Relaxed structures: Zr3NiO

Biaxial strain was applied to Zr3NiO in the (001) plane. Positive strain is tensile. The atoms and the rest of the lattice relaxed, so that the only stress is the imposed one.

Zr3NiO (Cmcm), -1% biaxial strain in the (001) plane, relaxed in r2SCAN (VASP):
{"group": "Cmcm", "cell": {"a": 3.302, "b": 10.836, "c": 8.853}, "sites": [["Ni", "4c", 0, 0.2442, 0.25], ["O", "4a", 0, 0, 0], ["Zr", "4c", 0, 0.0658, 0.75], ["Zr", "8f", 0, 0.3647, 0.5596]]}

Zr3NiO (Cmcm), -1% biaxial strain in the (001) plane, relaxed in PBEsol (Quantum ESPRESSO):
{"group": "Cmcm", "cell": {"a": 3.279, "b": 10.702, "c": 8.784}, "sites": [["Ni", "4c", 0, 0.2444, 0.25], ["O", "4a", 0, 0, 0], ["Zr", "4c", 0, 0.0646, 0.75], ["Zr", "8f", 0, 0.3649, 0.5586]]}

Zr3NiO (Cmcm), -2% biaxial strain in the (001) plane, relaxed in r2SCAN (VASP):
{"group": "Cmcm", "cell": {"a": 3.269, "b": 10.727, "c": 8.921}, "sites": [["Ni", "4c", 0, 0.2436, 0.25], ["O", "4a", 0, 0, 0], ["Zr", "4c", 0, 0.0655, 0.75], ["Zr", "8f", 0, 0.3644, 0.5595]]}

Zr3NiO (Cmcm), -2% biaxial strain in the (001) plane, relaxed in PBEsol (Quantum ESPRESSO):
{"group": "Cmcm", "cell": {"a": 3.246, "b": 10.594, "c": 8.854}, "sites": [["Ni", "4c", 0, 0.2439, 0.25], ["O", "4a", 0, 0, 0], ["Zr", "4c", 0, 0.0642, 0.75], ["Zr", "8f", 0, 0.3645, 0.5586]]}

Zr3NiO (Cmcm), -3% biaxial strain in the (001) plane, relaxed in r2SCAN (VASP):
{"group": "Cmcm", "cell": {"a": 3.235, "b": 10.617, "c": 8.995}, "sites": [["Ni", "4c", 0, 0.243, 0.25], ["O", "4a", 0, 0, 0], ["Zr", "4c", 0, 0.0652, 0.75], ["Zr", "8f", 0, 0.3641, 0.5594]]}

Zr3NiO (Cmcm), -3% biaxial strain in the (001) plane, relaxed in PBEsol (Quantum ESPRESSO):
{"group": "Cmcm", "cell": {"a": 3.213, "b": 10.486, "c": 8.929}, "sites": [["Ni", "4c", 0, 0.2434, 0.25], ["O", "4a", 0, 0, 0], ["Zr", "4c", 0, 0.0637, 0.75], ["Zr", "8f", 0, 0.3641, 0.5585]]}

Zr3NiO (Cmcm), -3% biaxial strain in the (001) plane, other dimensions held, relaxed in r2SCAN (VASP):
{"group": "Cmcm", "cell": {"a": 3.235, "b": 10.617, "c": 8.788}, "sites": [["Ni", "4c", 0, 0.2446, 0.25], ["O", "4a", 0, 0, 0], ["Zr", "4c", 0, 0.0646, 0.75], ["Zr", "8f", 0, 0.3637, 0.5592]]}

Zr3NiO (Cmcm), -3% biaxial strain in the (001) plane, other dimensions held, relaxed in PBEsol (Quantum ESPRESSO):
{"group": "Cmcm", "cell": {"a": 3.213, "b": 10.486, "c": 8.718}, "sites": [["Ni", "4c", 0, 0.2449, 0.25], ["O", "4a", 0, 0, 0], ["Zr", "4c", 0, 0.0632, 0.75], ["Zr", "8f", 0, 0.3637, 0.5584]]}
